NiWF6 (R-3)

This crystal was built from MnWF6 (R-3; itself made from CrMoF6 by substitution) by replacing Mn by Ni.

Method
Structure relaxed by PBE in the program Quantum ESPRESSO. Relaxed separately: the machine-learned potential PET-OMat-S and PW91 (VASP).

Computing times, on virtual CPUs of a shared server
Method | k-points | One run
PBE (Quantum ESPRESSO) | 9×9×9 | 3.2 min on 8 CPUs
PW91 (VASP) | 9×9×9 | not given
PET-OMat-S | n/a | under 1 s on 1 CPU
One run is the wall time to compute the 8-atom cell from scratch, at fixed geometry with those k-points, plus any analysis of its bands, orbitals and charges, which differs between methods.

The density of states is a broadened average over interpolated bands, and can be 20% or more from the value at the Fermi level itself. The properties listed below are for a state without spin. A further run found that under PBE a magnetic state lies lower, so the missing moment comes from the set-up and isn't that functional's prediction. Spin-orbit coupling is left out of the properties listed below, though the crystal holds W.

Structure
The crystal is trigonal (R-3). Its primitive cell in POSCAR format:
NiWF6
1.0
-2.6005 -1.5014 -4.7337
0 3.0028 -4.7337
2.6005 -1.5014 -4.7337
F Ni W
6 1 1
Direct
0.3912 0.1334 0.7346
0.6088 0.8666 0.2654
0.8666 0.2654 0.6088
0.1334 0.7346 0.3912
0.7346 0.3912 0.1334
0.2654 0.6088 0.8666
0 0 0
0.5 0.5 0.5

Properties
Band gap (eV): PBE gives 0.04, PW91 gives 0.00
Formation energy (eV/atom): PBE gives −2.037, PW91 gives −2.089
Volume per atom (Å³): PBE gives 13.86, PET-OMat-S gives 14.27, PW91 gives 13.64
Bulk modulus (GPa): PET-OMat-S gives 24
Density of states at E_F (states/eV per atom): PW91 gives 1.02
Shear modulus (GPa): PET-OMat-S gives 20
Debye temperature from elasticity (K): PET-OMat-S gives 268
Highest phonon at Γ (cm⁻¹): PET-OMat-S gives 624

The PBE gap is so narrow that the bands may be crossed or inverted. Local-orbital PBE in the program SIESTA disagrees on the bulk modulus, giving 54 GPa.

Stability
At 0 K, local-orbital PBE in the program SIESTA finds no imaginary vibration at the zone centre.